Relaxed structures: CaLa3In12

One point defect at a time was put into CaLa3In12: In vacancy (site 1 of 5); In interstitial; La interstitial. The perfect cell has 32 atoms. Its lattice was held, and the atoms relaxed.

CaLa3In12 (P4/mmm), relaxed in r2SCAN:
{"group": "P4/mmm", "cell": {"a": 4.753, "c": 18.978}, "sites": [["Ca", "1a", 0, 0, 0], ["In", "1c", 0.5, 0.5, 0], ["In", "1d", 0.5, 0.5, 0.5], ["In", "2h", 0.5, 0.5, 0.2511], ["In", "4i", 0, 0.5, 0.1204], ["In", "4i", 0, 0.5, 0.3737], ["La", "1b", 0, 0, 0.5], ["La", "2g", 0, 0, 0.2472]]}

A neutral In vacancy (site 1 of 5) in CaLa3In12 (P4/mmm), 32-atom cell, relaxed in r2SCAN:
{"group": "I4/mmm", "cell": {"a": 6.721, "c": 37.955}, "sites": [["Ca", "4c", 0, 0.5, 0], ["In", "2b", 0, 0, 0.5], ["In", "4e", 0, 0, 0.1276], ["In", "4e", 0, 0, 0.2468], ["In", "4e", 0, 0, 0.384], ["In", "16m", 0.2373, 0.2373, 0.0603], ["In", "16m", 0.2438, 0.2438, 0.3131], ["La", "4d", 0, 0.5, 0.25], ["La", "8g", 0, 0.5, 0.1243]]}

A neutral In vacancy (site 1 of 5) in CaLa3In12 (P4/mmm), 32-atom cell, relaxed in PBEsol:
{"group": "I4/mmm", "cell": {"a": 6.639, "c": 37.453}, "sites": [["Ca", "4c", 0, 0.5, 0], ["In", "2b", 0, 0, 0.5], ["In", "4e", 0, 0, 0.1269], ["In", "4e", 0, 0, 0.248], ["In", "4e", 0, 0, 0.3813], ["In", "16m", 0.2404, 0.2404, 0.0604], ["In", "16m", 0.2458, 0.2458, 0.3132], ["La", "4d", 0, 0.5, 0.25], ["La", "8g", 0, 0.5, 0.1241]]}

A neutral In interstitial in CaLa3In12 (P4/mmm), 32-atom cell, relaxed in r2SCAN:
{"group": "I4mm", "cell": {"a": 6.721, "c": 37.955}, "sites": [["Ca", "4b", 0, 0.5, 0.4953], ["In", "2a", 0, 0, 0.0843], ["In", "2a", 0, 0, 0.1562], ["In", "2a", 0, 0, 0.2479], ["In", "2a", 0, 0, 0.3773], ["In", "2a", 0, 0, 0.4879], ["In", "2a", 0, 0, 0.6231], ["In", "2a", 0, 0, 0.7586], ["In", "2a", 0, 0, 0.8691], ["In", "2a", 0, 0, 0.9982], ["In", "8c", 0.2195, 0.2195, 0.5544], ["In", "8c", 0.2235, 0.2235, 0.6892], ["In", "8c", 0.2374, 0.2374, 0.9361], ["In", "8c", 0.2398, 0.2398, 0.3134], ["La", "4b", 0, 0.5, 0.1223], ["La", "4b", 0, 0.5, 0.2515], ["La", "4b", 0, 0.5, 0.3747]]}

A neutral In interstitial in CaLa3In12 (P4/mmm), 32-atom cell, relaxed in PBEsol:
{"group": "I4mm", "cell": {"a": 6.639, "c": 37.453}, "sites": [["Ca", "4b", 0, 0.5, 0.4952], ["In", "2a", 0, 0, 0.0849], ["In", "2a", 0, 0, 0.1566], ["In", "2a", 0, 0, 0.2482], ["In", "2a", 0, 0, 0.3768], ["In", "2a", 0, 0, 0.4882], ["In", "2a", 0, 0, 0.6231], ["In", "2a", 0, 0, 0.758], ["In", "2a", 0, 0, 0.8697], ["In", "2a", 0, 0, 0.9981], ["In", "8c", 0.2207, 0.2207, 0.5544], ["In", "8c", 0.2239, 0.2239, 0.6895], ["In", "8c", 0.239, 0.239, 0.9357], ["In", "8c", 0.2412, 0.2412, 0.3133], ["La", "4b", 0, 0.5, 0.1224], ["La", "4b", 0, 0.5, 0.2514], ["La", "4b", 0, 0.5, 0.3746]]}
